Relaxed structures: In2Al2N3As

A uniaxial stress strained In2Al2N3As along [010]. Positive strain is tensile. Indices refer to the conventional cell of the ordered crystal (Cm). The atoms and the rest of the lattice relaxed, so that the only stress is the imposed one.

In2Al2N3As (Cm), -2.4% uniaxial strain along [010], relaxed in PBEsol (VASP):
{"group": "Cm", "cell": {"a": 11.306, "b": 3.436, "c": 6.292, "beta": 97.36}, "sites": [["Al", "2a", 0.0243, 0, 0.0632], ["Al", "2a", 0.2531, 0.5, 0.2492], ["As", "2a", 0.4481, 0, 0.8293], ["In", "2a", 0.2212, 0, 0.7436], ["In", "2a", 0.4971, 0, 0.4548], ["N", "2a", 0.1902, 0.5, 0.5218], ["N", "2a", 0.192, 0, 0.1102], ["N", "2a", 0.4241, 0.5, 0.2779]]}

In2Al2N3As (Cm), -1.2% uniaxial strain along [010], relaxed in PBEsol (VASP):
{"group": "Cm", "cell": {"a": 11.296, "b": 3.478, "c": 6.254, "beta": 97.75}, "sites": [["Al", "2a", 0.024, 0, 0.0624], ["Al", "2a", 0.253, 0.5, 0.2492], ["As", "2a", 0.4486, 0, 0.8305], ["In", "2a", 0.2215, 0, 0.7432], ["In", "2a", 0.4964, 0, 0.4536], ["N", "2a", 0.19, 0.5, 0.5225], ["N", "2a", 0.1923, 0, 0.1103], ["N", "2a", 0.4242, 0.5, 0.2783]]}

In2Al2N3As (Cm), +1.2% uniaxial strain along [010], relaxed in PBEsol (VASP):
{"group": "Cm", "cell": {"a": 11.279, "b": 3.562, "c": 6.183, "beta": 98.57}, "sites": [["Al", "2a", 0.0237, 0, 0.0612], ["Al", "2a", 0.253, 0.5, 0.2495], ["As", "2a", 0.4496, 0, 0.8328], ["In", "2a", 0.2217, 0, 0.7422], ["In", "2a", 0.495, 0, 0.4508], ["N", "2a", 0.1896, 0.5, 0.5236], ["N", "2a", 0.193, 0, 0.111], ["N", "2a", 0.4243, 0.5, 0.2789]]}

In2Al2N3As (Cm), +2.4% uniaxial strain along [010], relaxed in PBEsol (VASP):
{"group": "Cm", "cell": {"a": 11.274, "b": 3.605, "c": 6.151, "beta": 98.99}, "sites": [["Al", "2a", 0.0238, 0, 0.0611], ["Al", "2a", 0.2529, 0.5, 0.2496], ["As", "2a", 0.4501, 0, 0.8337], ["In", "2a", 0.2217, 0, 0.7416], ["In", "2a", 0.4943, 0, 0.4493], ["N", "2a", 0.1894, 0.5, 0.5239], ["N", "2a", 0.1934, 0, 0.1115], ["N", "2a", 0.4244, 0.5, 0.2792]]}

In2Al2N3As (Cm), +2.4% uniaxial strain along [010], other dimensions held, relaxed in PBEsol (VASP):
{"group": "Cm", "cell": {"a": 11.285, "b": 3.605, "c": 6.218, "beta": 98.14}, "sites": [["Al", "2a", 0.0235, 0, 0.0609], ["Al", "2a", 0.2529, 0.5, 0.2494], ["As", "2a", 0.4502, 0, 0.834], ["In", "2a", 0.2219, 0, 0.7403], ["In", "2a", 0.4946, 0, 0.4505], ["N", "2a", 0.1895, 0.5, 0.5234], ["N", "2a", 0.1927, 0, 0.1111], ["N", "2a", 0.4247, 0.5, 0.2803]]}
